Relaxed structures: Cs2RbMg3H9

A uniaxial stress strained Cs2RbMg3H9 along [11-20]. Positive strain is tensile. Indices refer to the conventional cell of the ordered crystal (R-3m). The atoms and the rest of the lattice relaxed, so that the only stress is the imposed one.

Cs2RbMg3H9 (R-3m), relaxed in HSE06 (our DFT code):
{"group": "R-3m", "cell": {"a": 6.152, "c": 22.21}, "sites": [["Cs", "6c", 0, 0, 0.2139], ["H", "9e", 0, 0.5, 0], ["H", "18h", 0.0566, 0.5283, 0.2262], ["Mg", "3b", 0, 0, 0.5], ["Mg", "6c", 0, 0, 0.3789], ["Rb", "3a", 0, 0, 0]]}

Cs2RbMg3H9 (R-3m), relaxed in SG4 (VASP):
{"group": "R-3m", "cell": {"a": 6.066, "c": 22.031}, "sites": [["Cs", "6c", 0, 0, 0.2144], ["H", "9e", 0, 0.5, 0], ["H", "18h", 0.0513, 0.5257, 0.2264], ["Mg", "3b", 0, 0, 0.5], ["Mg", "6c", 0, 0, 0.3785], ["Rb", "3a", 0, 0, 0]]}

Cs2RbMg3H9 (R-3m), relaxed in LC-ωPBE (our DFT code):
{"group": "R-3m", "cell": {"a": 6.127, "c": 22.148}, "sites": [["Cs", "6c", 0, 0, 0.2138], ["H", "9e", 0, 0.5, 0], ["H", "18h", 0.0549, 0.5274, 0.2261], ["Mg", "3b", 0, 0, 0.5], ["Mg", "6c", 0, 0, 0.3788], ["Rb", "3a", 0, 0, 0]]}

Cs2RbMg3H9 (R-3m), relaxed in WC (SIESTA):
{"group": "R-3m", "cell": {"a": 6.085, "c": 22.225}, "sites": [["Cs", "6c", 0, 0, 0.215], ["H", "9e", 0, 0.5, 0], ["H", "18h", 0.05, 0.525, 0.2262], ["Mg", "3b", 0, 0, 0.5], ["Mg", "6c", 0, 0, 0.3787], ["Rb", "3a", 0, 0, 0]]}

Cs2RbMg3H9 (R-3m), -1% uniaxial strain along [11-20], relaxed in HSE06 (our DFT code):
{"group": "C2/m", "cell": {"a": 10.686, "b": 6.09, "c": 8.219, "beta": 115.69}, "sites": [["Cs", "4i", 0.215, 0, 0.6421], ["H", "2b", 0, 0.5, 0], ["H", "4e", 0.25, 0.25, 0], ["H", "4i", 0.1973, 0.5, 0.678], ["H", "8j", 0.0092, 0.2906, 0.3213], ["Mg", "2d", 0, 0.5, 0.5], ["Mg", "4i", 0.1212, 0.5, 0.8632], ["Rb", "2a", 0, 0, 0]]}

Cs2RbMg3H9 (R-3m), -1% uniaxial strain along [11-20], relaxed in PBEsol (our DFT code):
{"group": "C2/m", "cell": {"a": 10.534, "b": 6.004, "c": 8.146, "beta": 115.52}, "sites": [["Cs", "4i", 0.2152, 0, 0.6427], ["H", "2b", 0, 0.5, 0], ["H", "4e", 0.25, 0.25, 0], ["H", "4i", 0.2002, 0.5, 0.6785], ["H", "8j", 0.0105, 0.2864, 0.3209], ["Mg", "2d", 0, 0.5, 0.5], ["Mg", "4i", 0.1216, 0.5, 0.8647], ["Rb", "2a", 0, 0, 0]]}

Cs2RbMg3H9 (R-3m), -1% uniaxial strain along [11-20], relaxed in r2SCAN (our DFT code):
{"group": "C2/m", "cell": {"a": 10.68, "b": 6.086, "c": 8.209, "beta": 115.72}, "sites": [["Cs", "4i", 0.2145, 0, 0.6405], ["H", "2b", 0, 0.5, 0], ["H", "4e", 0.25, 0.25, 0], ["H", "4i", 0.1971, 0.5, 0.6783], ["H", "8j", 0.009, 0.2911, 0.3211], ["Mg", "2d", 0, 0.5, 0.5], ["Mg", "4i", 0.1215, 0.5, 0.8639], ["Rb", "2a", 0, 0, 0]]}

Cs2RbMg3H9 (R-3m), -1% uniaxial strain along [11-20], relaxed in SG4 (VASP):
{"group": "C2/m", "cell": {"a": 10.535, "b": 6.005, "c": 8.144, "beta": 115.54}, "sites": [["Cs", "4i", 0.2155, 0, 0.6436], ["H", "2b", 0, 0.5, 0], ["H", "4e", 0.25, 0.25, 0], ["H", "4i", 0.2001, 0.5, 0.6787], ["H", "8j", 0.0104, 0.2866, 0.3207], ["Mg", "2d", 0, 0.5, 0.5], ["Mg", "4i", 0.1215, 0.5, 0.8643], ["Rb", "2a", 0, 0, 0]]}

Cs2RbMg3H9 (R-3m), -2% uniaxial strain along [11-20], relaxed in HSE06 (our DFT code):
{"group": "C2/m", "cell": {"a": 10.718, "b": 6.029, "c": 8.228, "beta": 115.75}, "sites": [["Cs", "4i", 0.2161, 0, 0.6424], ["H", "2b", 0, 0.5, 0], ["H", "4e", 0.25, 0.25, 0], ["H", "4i", 0.1967, 0.5, 0.6775], ["H", "8j", 0.0088, 0.2887, 0.3211], ["Mg", "2d", 0, 0.5, 0.5], ["Mg", "4i", 0.1213, 0.5, 0.863], ["Rb", "2a", 0, 0, 0]]}

Cs2RbMg3H9 (R-3m), -2% uniaxial strain along [11-20], relaxed in PBEsol (our DFT code):
{"group": "C2/m", "cell": {"a": 10.565, "b": 5.943, "c": 8.154, "beta": 115.56}, "sites": [["Cs", "4i", 0.2164, 0, 0.643], ["H", "2b", 0, 0.5, 0], ["H", "4e", 0.25, 0.25, 0], ["H", "4i", 0.1995, 0.5, 0.678], ["H", "8j", 0.0101, 0.2845, 0.3207], ["Mg", "2d", 0, 0.5, 0.5], ["Mg", "4i", 0.1216, 0.5, 0.8644], ["Rb", "2a", 0, 0, 0]]}

Cs2RbMg3H9 (R-3m), -2% uniaxial strain along [11-20], relaxed in r2SCAN (our DFT code):
{"group": "C2/m", "cell": {"a": 10.713, "b": 6.025, "c": 8.218, "beta": 115.78}, "sites": [["Cs", "4i", 0.2157, 0, 0.6408], ["H", "2b", 0, 0.5, 0], ["H", "4e", 0.25, 0.25, 0], ["H", "4i", 0.1965, 0.5, 0.6778], ["H", "8j", 0.0086, 0.2892, 0.3209], ["Mg", "2d", 0, 0.5, 0.5], ["Mg", "4i", 0.1216, 0.5, 0.8637], ["Rb", "2a", 0, 0, 0]]}

Cs2RbMg3H9 (R-3m), -2% uniaxial strain along [11-20], relaxed in SG4 (VASP):
{"group": "C2/m", "cell": {"a": 10.565, "b": 5.944, "c": 8.152, "beta": 115.59}, "sites": [["Cs", "4i", 0.2166, 0, 0.6439], ["H", "2b", 0, 0.5, 0], ["H", "4e", 0.25, 0.25, 0], ["H", "4i", 0.1995, 0.5, 0.6782], ["H", "8j", 0.01, 0.2846, 0.3206], ["Mg", "2d", 0, 0.5, 0.5], ["Mg", "4i", 0.1215, 0.5, 0.864], ["Rb", "2a", 0, 0, 0]]}

Cs2RbMg3H9 (R-3m), -3% uniaxial strain along [11-20], relaxed in HSE06 (our DFT code):
{"group": "C2/m", "cell": {"a": 10.752, "b": 5.967, "c": 8.237, "beta": 115.81}, "sites": [["Cs", "4i", 0.2172, 0, 0.6428], ["H", "2b", 0, 0.5, 0], ["H", "4e", 0.25, 0.25, 0], ["H", "4i", 0.1961, 0.5, 0.677], ["H", "8j", 0.0084, 0.2868, 0.321], ["Mg", "2d", 0, 0.5, 0.5], ["Mg", "4i", 0.1214, 0.5, 0.8628], ["Rb", "2a", 0, 0, 0]]}

Cs2RbMg3H9 (R-3m), -3% uniaxial strain along [11-20], relaxed in PBEsol (our DFT code):
{"group": "C2/m", "cell": {"a": 10.597, "b": 5.882, "c": 8.163, "beta": 115.61}, "sites": [["Cs", "4i", 0.2176, 0, 0.6434], ["H", "2b", 0, 0.5, 0], ["H", "4e", 0.25, 0.25, 0], ["H", "4i", 0.1989, 0.5, 0.6775], ["H", "8j", 0.0097, 0.2825, 0.3206], ["Mg", "2d", 0, 0.5, 0.5], ["Mg", "4i", 0.1215, 0.5, 0.8641], ["Rb", "2a", 0, 0, 0]]}

Cs2RbMg3H9 (R-3m), -3% uniaxial strain along [11-20], relaxed in r2SCAN (our DFT code):
{"group": "C2/m", "cell": {"a": 10.748, "b": 5.963, "c": 8.228, "beta": 115.85}, "sites": [["Cs", "4i", 0.217, 0, 0.6412], ["H", "2b", 0, 0.5, 0], ["H", "4e", 0.25, 0.25, 0], ["H", "4i", 0.1959, 0.5, 0.6773], ["H", "8j", 0.0081, 0.2873, 0.3208], ["Mg", "2d", 0, 0.5, 0.5], ["Mg", "4i", 0.1217, 0.5, 0.8634], ["Rb", "2a", 0, 0, 0]]}

Cs2RbMg3H9 (R-3m), -3% uniaxial strain along [11-20], relaxed in SG4 (VASP):
{"group": "C2/m", "cell": {"a": 10.597, "b": 5.883, "c": 8.16, "beta": 115.63}, "sites": [["Cs", "4i", 0.2178, 0, 0.6442], ["H", "2b", 0, 0.5, 0], ["H", "4e", 0.25, 0.25, 0], ["H", "4i", 0.1989, 0.5, 0.6778], ["H", "8j", 0.0097, 0.2826, 0.3205], ["Mg", "2d", 0, 0.5, 0.5], ["Mg", "4i", 0.1214, 0.5, 0.8638], ["Rb", "2a", 0, 0, 0]]}

Cs2RbMg3H9 (R-3m), -3% uniaxial strain along [11-20], relaxed in r2SCAN+SOC (our DFT code):
{"group": "C2/m", "cell": {"a": 10.747, "b": 5.963, "c": 8.227, "beta": 115.85}, "sites": [["Cs", "4i", 0.217, 0, 0.6412], ["H", "2b", 0, 0.5, 0], ["H", "4e", 0.25, 0.25, 0], ["H", "4i", 0.1959, 0.5, 0.6773], ["H", "8j", 0.0081, 0.2873, 0.3208], ["Mg", "2d", 0, 0.5, 0.5], ["Mg", "4i", 0.1217, 0.5, 0.8634], ["Rb", "2a", 0, 0, 0]]}

Cs2RbMg3H9 (R-3m), -3% uniaxial strain along [11-20], relaxed in LC-ωPBE (our DFT code):
{"group": "C2/m", "cell": {"a": 10.707, "b": 5.943, "c": 8.212, "beta": 115.8}, "sites": [["Cs", "4i", 0.2173, 0, 0.6424], ["H", "2b", 0, 0.5, 0], ["H", "4e", 0.25, 0.25, 0], ["H", "4i", 0.197, 0.5, 0.6771], ["H", "8j", 0.0088, 0.2855, 0.3211], ["Mg", "2d", 0, 0.5, 0.5], ["Mg", "4i", 0.1215, 0.5, 0.8629], ["Rb", "2a", 0, 0, 0]]}

Cs2RbMg3H9 (R-3m), -3% uniaxial strain along [11-20], relaxed in WC (SIESTA):
{"group": "C2/m", "cell": {"a": 10.632, "b": 5.902, "c": 8.223, "beta": 115.48}, "sites": [["Cs", "4i", 0.2182, 0, 0.6459], ["H", "2b", 0, 0.5, 0], ["H", "4e", 0.25, 0.25, 0], ["H", "4i", 0.1992, 0.5, 0.677], ["H", "8j", 0.0103, 0.2817, 0.321], ["Mg", "2d", 0, 0.5, 0.5], ["Mg", "4i", 0.121, 0.5, 0.863], ["Rb", "2a", 0, 0, 0]]}

Cs2RbMg3H9 (R-3m), -3% uniaxial strain along [11-20], other dimensions held, relaxed in HSE06 (our DFT code):
{"group": "C2/m", "cell": {"a": 10.655, "b": 5.967, "c": 8.211, "beta": 115.63}, "sites": [["Cs", "4i", 0.2166, 0, 0.6428], ["H", "2b", 0, 0.5, 0], ["H", "4e", 0.25, 0.25, 0], ["H", "4i", 0.1972, 0.5, 0.6774], ["H", "8j", 0.009, 0.287, 0.321], ["Mg", "2d", 0, 0.5, 0.5], ["Mg", "4i", 0.1213, 0.5, 0.863], ["Rb", "2a", 0, 0, 0]]}

Cs2RbMg3H9 (R-3m), -3% uniaxial strain along [11-20], other dimensions held, relaxed in PBEsol (our DFT code):
{"group": "C2/m", "cell": {"a": 10.504, "b": 5.882, "c": 8.138, "beta": 115.48}, "sites": [["Cs", "4i", 0.2169, 0, 0.6434], ["H", "2b", 0, 0.5, 0], ["H", "4e", 0.25, 0.25, 0], ["H", "4i", 0.2001, 0.5, 0.678], ["H", "8j", 0.0104, 0.2827, 0.3207], ["Mg", "2d", 0, 0.5, 0.5], ["Mg", "4i", 0.1215, 0.5, 0.8642], ["Rb", "2a", 0, 0, 0]]}

Cs2RbMg3H9 (R-3m), -3% uniaxial strain along [11-20], other dimensions held, relaxed in r2SCAN (our DFT code):
{"group": "C2/m", "cell": {"a": 10.648, "b": 5.963, "c": 8.2, "beta": 115.65}, "sites": [["Cs", "4i", 0.2163, 0, 0.6412], ["H", "2b", 0, 0.5, 0], ["H", "4e", 0.25, 0.25, 0], ["H", "4i", 0.197, 0.5, 0.6777], ["H", "8j", 0.0088, 0.2875, 0.3208], ["Mg", "2d", 0, 0.5, 0.5], ["Mg", "4i", 0.1216, 0.5, 0.8636], ["Rb", "2a", 0, 0, 0]]}

Cs2RbMg3H9 (R-3m), -3% uniaxial strain along [11-20], other dimensions held, relaxed in SG4 (VASP):
{"group": "C2/m", "cell": {"a": 10.506, "b": 5.883, "c": 8.136, "beta": 115.5}, "sites": [["Cs", "4i", 0.2172, 0, 0.6442], ["H", "2b", 0, 0.5, 0], ["H", "4e", 0.25, 0.25, 0], ["H", "4i", 0.2, 0.5, 0.6782], ["H", "8j", 0.0103, 0.2828, 0.3206], ["Mg", "2d", 0, 0.5, 0.5], ["Mg", "4i", 0.1214, 0.5, 0.8639], ["Rb", "2a", 0, 0, 0]]}
